Rb2PdAsP (P21/m)

Rb2PdAsP was derived from Rb2PdP2 (Cmcm) by replacing 50% of the P by As in an ordered pattern.

Method
We optimised the atoms and lattice with plane-wave r2SCAN in our DFT code, keeping the symmetry. We then ran the hybrid HSE06 (VASP) on the result. For comparison we relaxed it with PBEsol (our DFT code).

Computing times, on virtual CPUs of a shared AMD EPYC server
Method | k-points | One run
r2SCAN (our DFT code) | 5×5×5 | 82 s on 1 CPU
PBEsol (our DFT code) | 5×5×5 | 56 s on 1 CPU
r2SCAN (our DFT code, second run) | 5×5×5 | 64 s on 1 CPU
rMS-RPBEl (VASP) | 5×5×5 | not given
HSE06 (VASP) | 3×3×3 | not given
DSH (our DFT code) | 3×3×3 | 71 s on 2 CPUs
One run is the wall time to compute the 10-atom cell from scratch, at fixed geometry with those k-points, plus any analysis of its bands, orbitals and charges, which differs between methods. One run of DSH (our DFT code) leaves out the run for its permittivity.

The formation energy's elemental references include orthorhombic P. A review of the runs doubts the band gap from HSE06 (VASP) and DSH (our DFT code), as the k-points may have missed a band edge, or a crossing of bands.

Properties
Band gap (eV): r2SCAN gives 1.16, HSE06 gives 1.80, PBEsol gives 0.84
Formation energy (eV/atom): r2SCAN gives −0.626, PBEsol gives −0.500
Volume per atom (Å³): r2SCAN gives 29.92, PBEsol gives 28.90
Bulk modulus (GPa): PBEsol gives 22
Shear modulus (GPa): PBEsol gives 12
Debye temperature from elasticity (K): PBEsol gives 176

In r2SCAN the valence edge is mainly Pd d. rMS-RPBEl in the program VASP disagrees on the volume per atom, giving 32.28 Å³.

Stability
At 0 K, r2SCAN finds no imaginary vibration at the zone centre. Its r2SCAN energy of mixing from Rb2PdP2 and Rb2PdAs2 in the Cmcm structure is +7 meV/atom.

Structure
The crystal is monoclinic (P21/m). Its primitive cell in extended XYZ format, in Å:
10
Lattice="3.2661 -7.281 0 3.4204 7.3505 0 0 0 6.1176" pbc="T T T"
P 1.155 -1.451 1.529
P 5.531 1.521 4.588
As 1.126 1.659 4.588
As 5.561 -1.589 1.529
Rb 3.209 -4.214 1.529
Rb 3.477 4.283 4.588
Rb 3.348 1.226 1.529
Rb 3.339 -1.156 4.588
Pd 0 0 0
Pd 0 0 3.059